Ni3AgCu4 (P2/m)

Ni3AgCu4 was built from Co3AgCu4 (P2/m; itself made from Cu by substitution) by replacing Co by Ni.

The geometry is from PBEsol (VASP, 500 eV cutoff) under symmetry constraints. Single-point runs followed with r2SCAN (VASP) and mBEEF (VASP). Values from the machine-learned potential PET-OMat-S follow a separate relaxation.

Computing times, on virtual CPUs of a shared Intel Xeon server
Method | k-points | One run
PBEsol (VASP) | 7×15×5 | 4.3 min on 8 CPUs
r2SCAN (VASP) | 7×15×5 | 7.6 min on 12 CPUs
mBEEF (VASP) | 7×15×5 | 10 min on 12 CPUs
PET-OMat-S | n/a | under 1 s on 1 CPU
One run is the wall time to compute the 8-atom cell from scratch, at fixed geometry with those k-points, plus any analysis of its bands, orbitals and charges, which differs between methods.

mBEEF is a meta-GGA that was fitted to molecules, solids and adsorption together. The density of states is a broadened average over interpolated bands, and can be 20% or more from the value at the Fermi level itself. The spins were started parallel, and another order may lie lower.

The crystal is monoclinic (P2/m). Its primitive cell in fractional coordinates:
a, b, c = 5.16, 2.572, 6.999 Å; α, β, γ = 90°, 89.72°, 90°
Ni 0.2373 0 0.7417
Ni 0.7627 0 0.2583
Ni 0 0.5 0
Cu 0.7593 0 0.741
Cu 0.5 0.5 0.5
Cu 0 0.5 0.5
Cu 0.2407 0 0.259
Ag 0.5 0.5 0

At 0 K, PET-OMat-S finds no imaginary vibration in a supercell of 64 atoms. In PBEsol it is unstable against its elements.

Property | Method and value
Formation energy (eV/atom) | PBEsol gives 0.086, PET-OMat-S gives 0.090
Spin moment per atom (μB) | PBEsol gives 0.02, r2SCAN gives 0.09, mBEEF gives 0.18
Volume per atom (Å³) | PBEsol gives 11.61, PET-OMat-S gives 12.08
Bulk modulus (GPa) | PET-OMat-S gives 156
Density of states at E_F (states/eV per atom) | PBEsol gives 0.69, r2SCAN gives 0.62, mBEEF gives 0.55

It has no band gap in PBEsol, and the states at the Fermi level are mainly Ni d.